Computed properties of LuSbSe (I4/mmm)

LuSbSe was built from ScAsSe (I4/mmm) by replacing As by Sb, then replacing Sc by Lu.

Our DFT code relaxed the cell in PBEsol, with our DFT code's soft PAW datasets, plane waves to 420 eV, Gaussian smearing of 0.1 eV. A copy was also relaxed with the hybrid HSE06 (our DFT code), the machine-learned potential SevenNet-0 and r2SCAN (our DFT code).

Computing times, on virtual CPUs of a shared AMD EPYC server
Method | k-points | One run
PBEsol (our DFT code) | 9×9×9 | 49 s on 1 CPU
r2SCAN (our DFT code) | 9×9×9 | 40 s on 1 CPU
r2SCAN-L (VASP) | 9×9×9 | not given
HISS (our DFT code) | 9×9×9 | 38 s on 16 CPUs
HSE06 (our DFT code) | 9×9×9 | 36 s on 16 CPUs
SevenNet-0 | n/a | under 1 s on 1 CPU
One run is the wall time to compute the 6-atom cell from scratch, at fixed geometry with those k-points, plus any analysis of its bands, orbitals and charges, which differs between methods.

The crystal is tetragonal (I4/mmm). Its primitive cell in fractional coordinates:
a, b, c = 4.051, 4.051, 9.12 Å; α, β, γ = 102.83°, 77.17°, 90°
Lu 0.1492 0.8508 0.7017
Lu 0.8508 0.1492 0.2983
Sb 0.5 0 0
Sb 0 0.5 0
Se 0.3118 0.6882 0.3763
Se 0.6882 0.3118 0.6237

At 0 K, PBEsol finds no imaginary vibration at the zone centre, though r2SCAN finds a vibration that is very soft or unstable.

Property | PBEsol | HSE06 | SevenNet-0 | r2SCAN
Formation energy (eV/atom) | −1.196 | −1.347 | −1.178 | −1.341
Volume per atom (Å³) | 23.69 | 24.44 | 24.99 | 24.44
Bulk modulus (GPa) | 77 | n/a | 58 | 77
Shear modulus (GPa) | 40 | n/a | 20 | 39
Debye temperature from elasticity (K) | 246 | n/a | 176 | 244
Highest TO phonon at Γ (cm⁻¹) | 170 | 170 | 158 | 172

It has no band gap in PBEsol. It has none in HISS or HSE06 either.